Relaxed structures: Na2SO

In Na2SO, every S atom was replaced by Se or Te. Each began in the structure of Na2SO, and the atoms and the lattice relaxed within its symmetry.

Na2SeO (P31m), held on the lattice of Na2SO, relaxed in PBE (VASP):
{"group": "P31m", "cell": {"a": 7.176, "c": 4.841}, "sites": [["Na", "3c", 0, 0.281, 0.9925], ["Na", "3c", 0, 0.5903, 0.4221], ["O", "1a", 0, 0, 0.8036], ["O", "2b", "1/3", "2/3", 0.2033], ["Se", "1a", 0, 0, 0.4249], ["Se", "2b", "1/3", "2/3", 0.8107]]}
